Relaxed structures: Zn2InAlO5

In Zn2InAlO5, every Zn atom was replaced by Mg, Cu or Cd. Each began in the structure of Zn2InAlO5, and the atoms and the lattice relaxed within its symmetry.

Zn2InAlO5 (P63/mmc), relaxed in r2SCAN+D4:
{"group": "P6_3/mmc", "cell": {"a": 3.241, "c": 22.287}, "sites": [["Al", "2d", "1/3", "2/3", 0.75], ["In", "2a", 0, 0, 0], ["O", "2c", "1/3", "2/3", 0.25], ["O", "4f", "1/3", "2/3", 0.0495], ["O", "4f", "1/3", "2/3", 0.6659], ["Zn", "4f", "1/3", "2/3", 0.1372]]}

Mg2InAlO5 (P63/mmc), relaxed in PBEsol:
{"group": "P6_3/mmc", "cell": {"a": 3.289, "c": 21.879}, "sites": [["Al", "2d", "1/3", "2/3", 0.75], ["In", "2a", 0, 0, 0], ["Mg", "4f", "1/3", "2/3", 0.1404], ["O", "2c", "1/3", "2/3", 0.25], ["O", "4f", "1/3", "2/3", 0.0503], ["O", "4f", "1/3", "2/3", 0.6656]]}

Mg2InAlO5 (P63/mmc), relaxed in r2SCAN+D4:
{"group": "P6_3/mmc", "cell": {"a": 3.274, "c": 21.788}, "sites": [["Al", "2d", "1/3", "2/3", 0.75], ["In", "2a", 0, 0, 0], ["Mg", "4f", "1/3", "2/3", 0.1404], ["O", "2c", "1/3", "2/3", 0.25], ["O", "4f", "1/3", "2/3", 0.0505], ["O", "4f", "1/3", "2/3", 0.6656]]}

Cu2InAlO5 (P63/mmc), spin-polarized, relaxed in PBEsol:
{"group": "P6_3/mmc", "cell": {"a": 3.289, "c": 21.517}, "sites": [["Al", "2d", "1/3", "2/3", 0.75], ["Cu", "4f", "1/3", "2/3", 0.1407], ["In", "2a", 0, 0, 0], ["O", "2c", "1/3", "2/3", 0.25], ["O", "4f", "1/3", "2/3", 0.0504], ["O", "4f", "1/3", "2/3", 0.6643]]}

Cu2InAlO5 (P63/mmc), spin-polarized, relaxed in r2SCAN+D4:
{"group": "P6_3/mmc", "cell": {"a": 3.304, "c": 21.215}, "sites": [["Al", "2d", "1/3", "2/3", 0.75], ["Cu", "4f", "1/3", "2/3", 0.1412], ["In", "2a", 0, 0, 0], ["O", "2c", "1/3", "2/3", 0.25], ["O", "4f", "1/3", "2/3", 0.0503], ["O", "4f", "1/3", "2/3", 0.664]]}

Cd2InAlO5 (P63/mmc), relaxed in r2SCAN:
{"group": "P6_3/mmc", "cell": {"a": 3.368, "c": 23.977}, "sites": [["Al", "2d", "1/3", "2/3", 0.75], ["Cd", "4f", "1/3", "2/3", 0.1354], ["In", "2a", 0, 0, 0], ["O", "2c", "1/3", "2/3", 0.25], ["O", "4f", "1/3", "2/3", 0.0439], ["O", "4f", "1/3", "2/3", 0.6729]]}

Cd2InAlO5 (P63/mmc), relaxed in PBEsol:
{"group": "P6_3/mmc", "cell": {"a": 3.367, "c": 23.929}, "sites": [["Al", "2d", "1/3", "2/3", 0.75], ["Cd", "4f", "1/3", "2/3", 0.1351], ["In", "2a", 0, 0, 0], ["O", "2c", "1/3", "2/3", 0.25], ["O", "4f", "1/3", "2/3", 0.044], ["O", "4f", "1/3", "2/3", 0.6724]]}

Cd2InAlO5 (P63/mmc), relaxed in r2SCAN+D4:
{"group": "P6_3/mmc", "cell": {"a": 3.358, "c": 23.939}, "sites": [["Al", "2d", "1/3", "2/3", 0.75], ["Cd", "4f", "1/3", "2/3", 0.1353], ["In", "2a", 0, 0, 0], ["O", "2c", "1/3", "2/3", 0.25], ["O", "4f", "1/3", "2/3", 0.044], ["O", "4f", "1/3", "2/3", 0.6729]]}

Cd2InAlO5 (P63/mmc), held on the lattice of Zn2InAlO5, relaxed in r2SCAN:
{"group": "P6_3/mmc", "cell": {"a": 3.249, "c": 22.339}, "sites": [["Al", "2d", "1/3", "2/3", 0.75], ["Cd", "4f", "1/3", "2/3", 0.1345], ["In", "2a", 0, 0, 0], ["O", "2c", "1/3", "2/3", 0.25], ["O", "4f", "1/3", "2/3", 0.0432], ["O", "4f", "1/3", "2/3", 0.6714]]}

Cd2InAlO5 (P63/mmc), held on the lattice of Zn2InAlO5, relaxed in PBEsol:
{"group": "P6_3/mmc", "cell": {"a": 3.252, "c": 22.336}, "sites": [["Al", "2d", "1/3", "2/3", 0.75], ["Cd", "4f", "1/3", "2/3", 0.1343], ["In", "2a", 0, 0, 0], ["O", "2c", "1/3", "2/3", 0.25], ["O", "4f", "1/3", "2/3", 0.0432], ["O", "4f", "1/3", "2/3", 0.6711]]}

Cd2InAlO5 (P63/mmc), held on the lattice of Zn2InAlO5, relaxed in r2SCAN+D4:
{"group": "P6_3/mmc", "cell": {"a": 3.241, "c": 22.287}, "sites": [["Al", "2d", "1/3", "2/3", 0.75], ["Cd", "4f", "1/3", "2/3", 0.1344], ["In", "2a", 0, 0, 0], ["O", "2c", "1/3", "2/3", 0.25], ["O", "4f", "1/3", "2/3", 0.0432], ["O", "4f", "1/3", "2/3", 0.6714]]}
